Relaxed structures: Hf2TiVO8

The Ti and Hf atoms of Hf2TiVO8 were arranged in different patterns on the sites that they share. All patterns used one cell of 24 atoms with 6 of these sites, and the atoms and the lattice relaxed.

Hf2TiVO8 (Imm2), spin-polarized, relaxed in PBEsol (VASP):
{"group": "Imm2", "cell": {"a": 6.627, "b": 6.634, "c": 6.105}, "sites": [["Hf", "2a", 0, 0, 0.7498], ["Hf", "2b", 0, 0.5, 0.0004], ["O", "4c", 0.1934, 0.5, 0.2625], ["O", "4c", 0.1995, 0.5, 0.7377], ["O", "4d", 0, 0.1917, 0.0169], ["O", "4d", 0, 0.1955, 0.4824], ["Ti", "2b", 0, 0.5, 0.5003], ["V", "2a", 0, 0, 0.2504]]}

Hf2TiVO8 (Immm), spin-polarized, relaxed in r2SCAN (VASP):
{"group": "Immm", "cell": {"a": 6.215, "b": 6.554, "c": 6.644}, "sites": [["Hf", "4f", 0.2486, 0.5, 0], ["O", "4g", 0, 0.2979, 0], ["O", "4h", 0, 0.211, 0.5], ["O", "8m", 0.2483, 0, 0.188], ["Ti", "2a", 0, 0, 0], ["V", "2b", 0, 0.5, 0.5]]}

Hf2TiVO8 (Immm), spin-polarized, relaxed in PBEsol (VASP):
{"group": "Immm", "cell": {"a": 6.167, "b": 6.565, "c": 6.635}, "sites": [["Hf", "4f", 0.2492, 0.5, 0], ["O", "4g", 0, 0.2963, 0], ["O", "4h", 0, 0.2092, 0.5], ["O", "8m", 0.2488, 0.5, 0.3129], ["Ti", "2a", 0, 0, 0], ["V", "2b", 0, 0.5, 0.5]]}

Hf2TiVO8 (Pmmn), spin-polarized, relaxed in PBEsol (VASP):
{"group": "Pmmn", "origin": 2, "cell": {"a": 6.627, "b": 6.63, "c": 6.108}, "sites": [["Hf", "2a", 0.25, 0.25, 0.7503], ["Hf", "2b", 0.25, 0.75, 0.4996], ["O", "4e", 0.25, 0.0527, 0.0175], ["O", "4e", 0.25, 0.0597, 0.4828], ["O", "4f", 0.0506, 0.75, 0.7623], ["O", "4f", 0.0564, 0.75, 0.238], ["Ti", "2b", 0.25, 0.75, 0.9997], ["V", "2a", 0.25, 0.25, 0.2404]]}

Hf2TiVO8 (Pmmm), spin-polarized, relaxed in PBEsol (VASP):
{"group": "Pmmm", "cell": {"a": 6.118, "b": 6.622, "c": 6.643}, "sites": [["Hf", "1b", 0.5, 0, 0], ["Hf", "1g", 0, 0.5, 0.5], ["Hf", "2k", 0.2505, 0.5, 0], ["O", "2q", 0, 0, 0.3061], ["O", "2r", 0, 0.5, 0.1981], ["O", "2s", 0.5, 0, 0.3107], ["O", "2t", 0.5, 0.5, 0.2061], ["O", "4y", 0.2333, 0.1904, 0], ["O", "4z", 0.2673, 0.3023, 0.5], ["Ti", "2j", 0.251, 0, 0.5], ["V", "1a", 0, 0, 0], ["V", "1h", 0.5, 0.5, 0.5]]}
